Crystal record: Pd2IrNiGe2 (P-6m2)

This crystal was derived from Pd2PtNiGe2 (P-6m2; itself made from Ni2Ge by substitution) by replacing Pt by Ir.

How was it computed?
Structure relaxed by PBEsol in the program GPAW. Relaxed separately: the machine-learned potential PET-OMat-S.

Computing times, on virtual CPUs of a shared server
Method | k-points | One run
PBEsol (GPAW) | 10×10×7 | 2 min on 2 CPUs
r2SCAN (GPAW) | 10×10×7 | 5.5 min on 4 CPUs
PET-OMat-S | n/a | under 1 s on 1 CPU
One run is the wall time to compute the 6-atom cell from scratch, at fixed geometry with those k-points, plus any analysis of its bands, orbitals and charges, which differs between methods.

A machine-learned potential finds that this structure, once disturbed, distorts and gains at least 116 meV per atom. The density of states is a broadened average over interpolated bands, and can be 20% or more from the value at the Fermi level itself. The properties listed below are for a state with no moment on Ni.

Where are the atoms?
The crystal is hexagonal (P-6m2). Its primitive cell in JSON:
{"lattice_angstrom": [[4.1592, 0.0, 0.0], [-2.0796, 3.6019, 0.0], [0.0, 0.0, 5.5619]], "species": ["Ni", "Ge", "Ge", "Pd", "Pd", "Ir"], "fractional": [[0.6667, 0.3333, 0.0], [0.6667, 0.3333, 0.5], [0.3333, 0.6667, 0.0], [0.0, 0.0, 0.7606], [0.0, 0.0, 0.2394], [0.3333, 0.6667, 0.5]]}

What does the calculation predict?
Formation energy (eV/atom): PBEsol gives −0.310, PET-OMat-S gives −0.282
Volume per atom (Å³): PBEsol gives 13.89, PET-OMat-S gives 14.49
Bulk modulus (GPa): PET-OMat-S gives 174
Density of states at E_F (states/eV per atom): PBEsol gives 0.49

It has no band gap in PBEsol.

What is known of its stability?
At 0 K, PET-OMat-S finds it unstable, with imaginary vibration at the zone centre (down to 83i cm⁻¹).